Relaxed structures: SnGe15

One point defect at a time was put into SnGe15: Ge vacancy (site 3 of 15); Ge vacancy (site 4 of 15); Sn interstitial. The perfect cell has 48 atoms. Its lattice was held, and the atoms relaxed.

SnGe15 (P3m1), relaxed in PBEsol:
{"group": "P3m1", "cell": {"a": 4.039, "c": 26.652}, "sites": [["Ge", "1a", 0, 0, 0.1454], ["Ge", "1a", 0, 0, 0.2381], ["Ge", "1a", 0, 0, 0.3916], ["Ge", "1a", 0, 0, 0.4843], ["Ge", "1a", 0, 0, 0.638], ["Ge", "1a", 0, 0, 0.7307], ["Ge", "1a", 0, 0, 0.8841], ["Ge", "1b", "1/3", "2/3", 0.023], ["Ge", "1b", "1/3", "2/3", 0.115], ["Ge", "1b", "1/3", "2/3", 0.2684], ["Ge", "1b", "1/3", "2/3", 0.3612], ["Ge", "1b", "1/3", "2/3", 0.5148], ["Ge", "1b", "1/3", "2/3", 0.6075], ["Ge", "1b", "1/3", "2/3", 0.761], ["Ge", "1b", "1/3", "2/3", 0.8538], ["Sn", "1a", 0, 0, 0.9833]]}

A neutral Ge vacancy (site 3 of 15) in SnGe15 (P3m1), 48-atom cell, spin-polarized, relaxed in PBEsol:
{"group": "P31m", "cell": {"a": 6.995, "c": 26.652}, "sites": [["Ge", "1a", 0, 0, 0.1694], ["Ge", "1a", 0, 0, 0.3913], ["Ge", "1a", 0, 0, 0.4836], ["Ge", "1a", 0, 0, 0.6373], ["Ge", "1a", 0, 0, 0.7309], ["Ge", "1a", 0, 0, 0.8859], ["Ge", "1a", 0, 0, 0.9776], ["Ge", "2b", "1/3", "2/3", 0.1487], ["Ge", "2b", "1/3", "2/3", 0.2417], ["Ge", "2b", "1/3", "2/3", 0.3862], ["Ge", "2b", "1/3", "2/3", 0.4802], ["Ge", "2b", "1/3", "2/3", 0.6378], ["Ge", "2b", "1/3", "2/3", 0.731], ["Ge", "2b", "1/3", "2/3", 0.8877], ["Ge", "2b", "1/3", "2/3", 0.9803], ["Ge", "3c", 0, 0.2838, 0.2615], ["Ge", "3c", 0, 0.3191, 0.1225], ["Ge", "3c", 0, 0.3265, 0.3557], ["Ge", "3c", 0, 0.3336, 0.7622], ["Ge", "3c", 0, 0.3344, 0.6063], ["Ge", "3c", 0, 0.3345, 0.8556], ["Ge", "3c", 0, 0.3354, 0.513], ["Sn", "3c", 0, 0.3289, 0.0225]]}

A neutral Ge vacancy (site 4 of 15) in SnGe15 (P3m1), 48-atom cell, spin-polarized, relaxed in PBEsol:
{"group": "P31m", "cell": {"a": 6.995, "c": 26.652}, "sites": [["Ge", "1a", 0, 0, 0.1167], ["Ge", "1a", 0, 0, 0.344], ["Ge", "1a", 0, 0, 0.5139], ["Ge", "1a", 0, 0, 0.6066], ["Ge", "1a", 0, 0, 0.7618], ["Ge", "1a", 0, 0, 0.8556], ["Ge", "2b", "1/3", "2/3", 0.1234], ["Ge", "2b", "1/3", "2/3", 0.2664], ["Ge", "2b", "1/3", "2/3", 0.3591], ["Ge", "2b", "1/3", "2/3", 0.5115], ["Ge", "2b", "1/3", "2/3", 0.6051], ["Ge", "2b", "1/3", "2/3", 0.7615], ["Ge", "2b", "1/3", "2/3", 0.8548], ["Ge", "3c", 0, 0.6619, 0.979], ["Ge", "3c", 0, 0.6653, 0.8864], ["Ge", "3c", 0, 0.6658, 0.6369], ["Ge", "3c", 0, 0.6665, 0.7304], ["Ge", "3c", 0, 0.6705, 0.4807], ["Ge", "3c", 0, 0.6753, 0.1533], ["Ge", "3c", 0, 0.6759, 0.3871], ["Ge", "3c", 0, 0.7172, 0.2478], ["Sn", "1a", 0, 0, 0.0179], ["Sn", "2b", "1/3", "2/3", 0.0227]]}

A neutral Sn interstitial in SnGe15 (P3m1), 48-atom cell, relaxed in PBEsol:
49
Lattice="6.058 3.4976 0 6.058 -3.4976 0 0 0 -26.6519" pbc="T T T"
Sn 8.518 -0.363 -26.53
Sn 3.943 0.565 -26.531
Sn 6.026 -1.578 -25.318
Sn 7.704 2.513 -25.318
Ge 8.145 -0.012 -23.68
Ge 4.061 0.067 -23.68
Ge 12.108 -0.003 -23.303
Ge 3.997 -2.253 -22.691
Ge 6.104 1.093 -22.691
Ge 8.133 -2.298 -22.641
Ge 4.016 -2.311 -20.215
Ge 6.064 1.136 -20.215
Ge 2.045 1.181 -20.183
Ge 6.054 3.496 -19.478
Ge 4.044 0.002 -19.396
Ge 8.082 0.005 -19.396
Ge 6.034 3.484 -17.003
Ge 4.021 -0.013 -16.942
Ge 8.057 -0.008 -16.942
Ge 1.987 1.147 -16.181
Ge 10.086 1.148 -16.171
Ge 6.037 1.165 -16.171
Ge 1.978 1.142 -13.718
Ge 10.073 1.142 -13.712
Ge 6.026 1.156 -13.712
Ge 4.005 -0.02 -12.937
Ge 8.044 -0.02 -12.937
Ge 6.024 3.478 -12.902
Ge 3.99 -0.029 -10.482
Ge 8.029 -0.03 -10.482
Ge 6.005 3.466 -10.44
Ge 1.978 1.141 -9.69
Ge 6.01 1.12 -9.678
Ge 10.034 1.145 -9.678
Ge 1.966 1.134 -7.235
Ge 6.003 1.105 -7.216
Ge 10.017 1.147 -7.216
Ge 5.989 3.457 -6.513
Ge 8.026 -0.054 -6.394
Ge 3.967 -0.019 -6.394
Ge 5.987 3.456 -4.076
Ge 8.006 -0.068 -3.911
Ge 3.945 -0.028 -3.911
Ge 6.005 1.147 -3.212
Ge 10.054 1.128 -3.212
Ge 1.884 1.087 -3.078
Ge 6.841 -3.045 -0.897
Ge 4.332 -2.156 -0.772
Ge 6.356 1.334 -0.772
